Computed properties of InSnCu2 (P-3m1)

This crystal was derived from SnCu (P63/mmc) by making a 2 + 2 superlattice of Sn and In (0001) planes.

Structure relaxed by r2SCAN in a DFT program. Relaxed separately: the hybrid HSE06, PBEsol and the machine-learned potential PET-OMAD-S.

Computing times, on virtual CPUs of a shared Intel Xeon server
Method | k-points | One run
r2SCAN | 10×10×4 | 1.7 min on 1 CPU
PBEsol | 10×10×4 | 71 s on 1 CPU
r2SCAN (second run) | 10×10×4 | 44 s on 1 CPU
HSE06 | 10×10×4 | 53 s on 12 CPUs
PET-OMAD-S | n/a | under 1 s on 1 CPU
One run is the wall time to compute the 8-atom cell from scratch, at fixed geometry with those k-points, plus any analysis of its bands, orbitals and charges, which differs between methods.

HSE06 tends to make a metal's bands too wide and its moments too large, so a GGA is often nearer to measurement. The density of states is a broadened average over interpolated bands, and can be 20% or more from the value at the Fermi level itself.

The crystal is trigonal (P-3m1). Its primitive cell in extended XYZ format, in Å:
8
Lattice="4.1103 0 0 -2.0551 3.5596 0 0 0 10.0997" pbc="T T T"
Cu 0 0 10.094
Cu 0 0 5.055
Cu 0 0 2.525
Cu 0 0 7.575
In 2.055 1.187 1.286
In 0 2.373 3.764
Sn 2.055 1.187 6.291
Sn 0 2.373 8.858

At 0 K, PBEsol finds no imaginary vibration at the zone centre.

Property | Method and value
Formation energy (eV/atom) | r2SCAN gives −0.003, HSE06 gives −0.010, PBEsol gives −0.025, PET-OMAD-S gives −0.018
Volume per atom (Å³) | r2SCAN gives 18.47, HSE06 gives 18.88, PBEsol gives 18.14, PET-OMAD-S gives 18.21
Bulk modulus (GPa) | PBEsol gives 92, PET-OMAD-S gives 84
Density of states within 0.4 eV of E_F (states/eV per atom) | r2SCAN gives 0.33, HSE06 gives 0.30, PBEsol gives 0.35

It has no band gap in r2SCAN, and the states at the Fermi level are mainly Sn p and In p. It has none in HSE06 either.